Relaxed structures: In2PSb

Films of In2PSb with (11-20) faces were cut to different thicknesses. Each has the bulk's composition, and bare surfaces. The in-plane lattice was held at the bulk's, and all atoms relaxed.

The (11-20) surface of In2PSb (P3m1), 4.3 Å film, relaxed in LDA (VASP):
8
Lattice="7.1613 0 0 0 7.4994 0 0 0 15.1649" pbc="T T F"
Sb 1.02 6.377 6.012
P 4.63 1.13 6.496
In 3.508 6.524 7.213
In 6.955 0.967 7.345
In 6.955 4.717 7.82
In 3.508 2.774 7.952
P 4.63 4.88 8.669
Sb 1.02 2.628 9.153

The (11-20) surface of In2PSb (P3m1), 6.5 Å film, relaxed in LDA (VASP):
12
Lattice="7.1613 0 0 0 7.4994 0 0 0 17.3298" pbc="T T F"
Sb 0.92 6 6.102
P 4.518 1.344 6.448
In 6.924 0.879 6.864
In 3.477 6.634 6.98
In 3.897 2.464 8.665
Sb 1.039 2.589 8.665
P 4.574 5.016 8.665
In 7.149 5.213 8.665
In 3.477 6.634 10.35
In 6.924 0.879 10.466
P 4.518 1.344 10.881
Sb 0.92 6 11.228

The (11-20) surface of In2PSb (P3m1), 8.7 Å film, relaxed in LDA (VASP):
16
Lattice="7.1613 0 0 0 7.4994 0 0 0 19.4947" pbc="T T F"
Sb 0.925 6.084 5.961
P 4.507 1.282 6.583
In 6.906 0.825 7.023
In 3.39 6.612 7.115
In 7.104 5.13 8.414
In 3.835 2.501 8.687
P 4.561 4.993 8.665
Sb 0.998 2.57 8.759
Sb 0.998 6.32 10.736
P 4.561 1.243 10.83
In 3.835 6.251 10.808
In 7.104 1.38 11.081
In 3.39 2.862 12.38
In 6.906 4.575 12.472
P 4.507 5.032 12.912
Sb 0.925 2.334 13.534
